Relaxed structures: YB4

In YB4, one Y atom in 8 was replaced by Sr or Ta. All runs used one cell of 40 atoms, in which the atoms and the lattice relaxed.

Sr substituting for Y in YB4 (P4/mbm), 1 in 8, relaxed in r2SCAN:
{"group": "Imm2", "cell": {"a": 8.079, "b": 10.11, "c": 10.052}, "sites": [["B", "4c", 0.2466, 0, 0.1623], ["B", "4c", 0.2495, 0, 0.3369], ["B", "8e", 0.1012, 0.2521, 0.0009], ["B", "8e", 0.1021, 0.2495, 0.499], ["B", "8e", 0.2432, 0.0871, 0.7498], ["B", "8e", 0.2471, 0.183, 0.8931], ["B", "8e", 0.2487, 0.1802, 0.6072], ["B", "8e", 0.2488, 0.1448, 0.0689], ["B", "8e", 0.2495, 0.3577, 0.9315], ["Sr", "2b", 0, 0.5, 0.4314], ["Y", "2a", 0, 0, 0.5681], ["Y", "2a", 0, 0, 0.933], ["Y", "2b", 0, 0.5, 0.0673], ["Y", "4d", 0, 0.1809, 0.2504], ["Y", "4d", 0, 0.3172, 0.7497]]}

Sr substituting for Y in YB4 (P4/mbm), 1 in 8, relaxed in PBEsol:
{"group": "Imm2", "cell": {"a": 8.023, "b": 10.054, "c": 9.994}, "sites": [["B", "4c", 0.2464, 0.5, 0.8375], ["B", "4c", 0.2494, 0.5, 0.6636], ["B", "8e", 0.1012, 0.2478, 0.999], ["B", "8e", 0.102, 0.2504, 0.501], ["B", "8e", 0.2426, 0.4133, 0.25], ["B", "8e", 0.2469, 0.3173, 0.1074], ["B", "8e", 0.2486, 0.32, 0.3924], ["B", "8e", 0.2487, 0.3556, 0.9308], ["B", "8e", 0.2496, 0.1419, 0.0688], ["Sr", "2a", 0, 0, 0.5681], ["Y", "2a", 0, 0, 0.9336], ["Y", "2b", 0, 0.5, 0.0658], ["Y", "2b", 0, 0.5, 0.433], ["Y", "4d", 0, 0.1838, 0.2503], ["Y", "4d", 0, 0.3181, 0.7497]]}

Sr substituting for Y in YB4 (P4/mbm), 1 in 8, relaxed in HSE06:
{"group": "Imm2", "cell": {"a": 8.055, "b": 10.08, "c": 10.023}, "sites": [["B", "4c", 0.2467, 0, 0.1626], ["B", "4c", 0.2494, 0, 0.3366], ["B", "8e", 0.1013, 0.2521, 0.0009], ["B", "8e", 0.1022, 0.2496, 0.499], ["B", "8e", 0.2432, 0.0867, 0.7498], ["B", "8e", 0.2472, 0.183, 0.8931], ["B", "8e", 0.2486, 0.1803, 0.6071], ["B", "8e", 0.2488, 0.1448, 0.0689], ["B", "8e", 0.2496, 0.3577, 0.9316], ["Sr", "2b", 0, 0.5, 0.4314], ["Y", "2a", 0, 0, 0.5682], ["Y", "2a", 0, 0, 0.9328], ["Y", "2b", 0, 0.5, 0.0675], ["Y", "4d", 0, 0.1808, 0.2503], ["Y", "4d", 0, 0.3174, 0.7497]]}

Ta substituting for Y in YB4 (P4/mbm), 1 in 8, relaxed in r2SCAN:
{"group": "Imm2", "cell": {"a": 7.999, "b": 9.923, "c": 10.043}, "sites": [["B", "4c", 0.2451, 0, 0.1673], ["B", "4c", 0.2475, 0, 0.3392], ["B", "8e", 0.1007, 0.2534, 0.5022], ["B", "8e", 0.1019, 0.2464, 0.9986], ["B", "8e", 0.2427, 0.4123, 0.2499], ["B", "8e", 0.2459, 0.3229, 0.3938], ["B", "8e", 0.2471, 0.3168, 0.1066], ["B", "8e", 0.2482, 0.1449, 0.4321], ["B", "8e", 0.2492, 0.1391, 0.0699], ["Ta", "2b", 0, 0.5, 0.4056], ["Y", "2a", 0, 0, 0.5671], ["Y", "2a", 0, 0, 0.9302], ["Y", "2b", 0, 0.5, 0.0694], ["Y", "4d", 0, 0.1864, 0.2516], ["Y", "4d", 0, 0.3204, 0.7495]]}

Ta substituting for Y in YB4 (P4/mbm), 1 in 8, relaxed in PBEsol:
{"group": "Imm2", "cell": {"a": 7.939, "b": 9.87, "c": 9.989}, "sites": [["B", "4c", 0.2457, 0.5, 0.8322], ["B", "4c", 0.2481, 0.5, 0.661], ["B", "8e", 0.1007, 0.2473, 0.4976], ["B", "8e", 0.1019, 0.254, 0.0018], ["B", "8e", 0.2413, 0.0872, 0.7503], ["B", "8e", 0.2453, 0.1768, 0.6067], ["B", "8e", 0.2467, 0.183, 0.8929], ["B", "8e", 0.2484, 0.3555, 0.5682], ["B", "8e", 0.2495, 0.3615, 0.9302], ["Ta", "2a", 0, 0, 0.5888], ["Y", "2a", 0, 0, 0.9328], ["Y", "2b", 0, 0.5, 0.0693], ["Y", "2b", 0, 0.5, 0.4338], ["Y", "4d", 0, 0.1805, 0.2504], ["Y", "4d", 0, 0.3133, 0.7487]]}

Ta substituting for Y in YB4 (P4/mbm), 1 in 8, relaxed in HSE06:
{"group": "Imm2", "cell": {"a": 7.967, "b": 9.897, "c": 10.005}, "sites": [["B", "4c", 0.2467, 0, 0.1669], ["B", "4c", 0.2486, 0, 0.3387], ["B", "8e", 0.1007, 0.2525, 0.5018], ["B", "8e", 0.1021, 0.2462, 0.9985], ["B", "8e", 0.2434, 0.4127, 0.25], ["B", "8e", 0.2461, 0.3226, 0.3933], ["B", "8e", 0.247, 0.3168, 0.1066], ["B", "8e", 0.2489, 0.1448, 0.4319], ["B", "8e", 0.2497, 0.1392, 0.0694], ["Ta", "2b", 0, 0.5, 0.4161], ["Y", "2a", 0, 0, 0.5664], ["Y", "2a", 0, 0, 0.9297], ["Y", "2b", 0, 0.5, 0.0692], ["Y", "4d", 0, 0.186, 0.2515], ["Y", "4d", 0, 0.3201, 0.7495]]}
